Crystal record: TaRu4NiAl2 (R-3m)

TaRu4NiAl2 was built from TiRu4NiAl2 (R-3m; itself made from TiRu2Al by substitution) by replacing Ti by Ta.

How was it computed?
r2SCAN: meta-GGA DFT (our DFT code), gave the structure
HSE06: hybrid DFT (our DFT code), at the r2SCAN geometry
PBEsol: plane-wave DFT (our DFT code), relaxed for itself

Computing times, on virtual CPUs of a shared Intel Xeon server
Method | k-points | One run
r2SCAN (our DFT code) | 11×11×11 | 3.1 min on 1 CPU
r2SCAN (VASP) | 11×11×11 | not given
PBEsol (our DFT code) | 11×11×11 | 2 min on 1 CPU
OFR2 (VASP) | 11×11×11 | not given
r2SCAN+rVV10 (our DFT code) | 11×11×11 | 2.1 min on 1 CPU
HSE06 (our DFT code) | 9×9×9 | 2.4 min on 12 CPUs
RPA@r2SCAN (VASP) | n/a | not given
PBEsol+DMFT (w2dynamics) | 10×10×10 | not given
One run is the wall time to compute the 8-atom cell from scratch, at fixed geometry with those k-points, plus any analysis of its bands, orbitals and charges, which differs between methods. The RPA's time for a cell covers about twenty starts of its program, on the primitive cell and several k-meshes, which count as one run. DMFT's k-points and times are for primitive cells, which can have fewer atoms, and one run covers its bands and all the iterations of its loop.

The properties listed below are for a state with no moment on Ni. HSE06 tends to make a metal's bands too wide and its moments too large, so a GGA is often nearer to measurement. The density of states is a broadened average over interpolated bands, and can be 20% or more from the value at the Fermi level itself.

What does the calculation predict?
Method | Formation energy (eV/atom) | Volume per atom (Å³) | Density of states at E_F (states/eV per atom)
r2SCAN | −0.528 | 13.61 | 0.50
HSE06 | n/a | n/a | 0.31
PBEsol | −0.450 | 13.47 | 0.53

It has no band gap in r2SCAN, and the states at the Fermi level are mainly Ru d and Ni d. It has none in HSE06 either. Dynamical mean-field theory (PBEsol+DMFT in w2dynamics; U = 8.5 eV and J = 0.93 eV on Ni d; U = 4.7 eV and J = 0.62 eV on Ru d) describes the paramagnet at 600 K. Such results depend on U and J. The paramagnet is a Fermi liquid. It has a mass enhancement of 1.3 and no large unscreened d moment.

What is known of its stability?
At 0 K, the machine-learned potential SevenNet-l3i5 finds no imaginary vibration in a supercell of 32 atoms. The RPA's numerical error is about 5 meV per atom in a crystal with a clear gap and 15 in one without, or at times three times that, so it doesn't resolve smaller differences. Its formation energies count from magnetic elements whose own energies can be 0.1 to 0.2 eV per atom off. In RPA@r2SCAN (VASP), at the r2SCAN geometry, this crystal's formation energy from the elements is −0.478 eV/atom.

Where are the atoms?
data_TaRu4NiAl2
_symmetry_space_group_name_H-M 'R-3m'
_symmetry_Int_Tables_number 166
_cell_length_a 4.265
_cell_length_b 4.265
_cell_length_c 20.727
_cell_angle_alpha 90
_cell_angle_beta 90
_cell_angle_gamma 120
loop_
_atom_site_label
_atom_site_fract_x
_atom_site_fract_y
_atom_site_fract_z
Al1 0 0 0.2518
Ta1 0 0 0.5
Ni1 0 0 0
Ru1 0 0 0.3727
Ru2 0 0 0.123